Relaxed structures: Ba3S2Te

In Ba3S2Te, every Ba atom was replaced by Ca or Sr. Each began in the structure of Ba3S2Te, and the atoms and the lattice relaxed within its symmetry.

Ba3S2Te (P-3m1), relaxed in PBEsol+D3(BJ) (GPAW):
{"group": "P-3m1", "cell": {"a": 4.559, "c": 11.254}, "sites": [["Ba", "1a", 0, 0, 0], ["Ba", "2d", "1/3", "2/3", 0.3122], ["S", "2d", "1/3", "2/3", 0.8435], ["Te", "1b", 0, 0, 0.5]]}

Ca3S2Te (P-3m1), relaxed in PBEsol+D3(BJ) (GPAW):
{"group": "P-3m1", "cell": {"a": 4.072, "c": 10.066}, "sites": [["Ca", "1a", 0, 0, 0], ["Ca", "2d", "1/3", "2/3", 0.3095], ["S", "2d", "1/3", "2/3", 0.8447], ["Te", "1b", 0, 0, 0.5]]}

Sr3S2Te (P-3m1), relaxed in PBEsol+D3(BJ) (GPAW):
{"group": "P-3m1", "cell": {"a": 4.304, "c": 10.632}, "sites": [["S", "2d", "1/3", "2/3", 0.8441], ["Sr", "1a", 0, 0, 0], ["Sr", "2d", "1/3", "2/3", 0.3112], ["Te", "1b", 0, 0, 0.5]]}

Sr3S2Te (P-3m1), held on the lattice of Ba3S2Te, relaxed in r2SCAN (VASP):
{"group": "P-3m1", "cell": {"a": 4.678, "c": 11.53}, "sites": [["S", "2d", "1/3", "2/3", 0.8432], ["Sr", "1a", 0, 0, 0], ["Sr", "2d", "1/3", "2/3", 0.3137], ["Te", "1b", 0, 0, 0.5]]}

Sr3S2Te (P-3m1), held on the lattice of Ba3S2Te, relaxed in PBEsol (Quantum ESPRESSO):
{"group": "P-3m1", "cell": {"a": 4.612, "c": 11.383}, "sites": [["S", "2d", "1/3", "2/3", 0.8433], ["Sr", "1a", 0, 0, 0], ["Sr", "2d", "1/3", "2/3", 0.3132], ["Te", "1b", 0, 0, 0.5]]}

Sr3S2Te (P-3m1), held on the lattice of Ba3S2Te, relaxed in PBEsol+D3(BJ) (GPAW):
{"group": "P-3m1", "cell": {"a": 4.56, "c": 11.255}, "sites": [["S", "2d", "1/3", "2/3", 0.8434], ["Sr", "1a", 0, 0, 0], ["Sr", "2d", "1/3", "2/3", 0.3129], ["Te", "1b", 0, 0, 0.5]]}
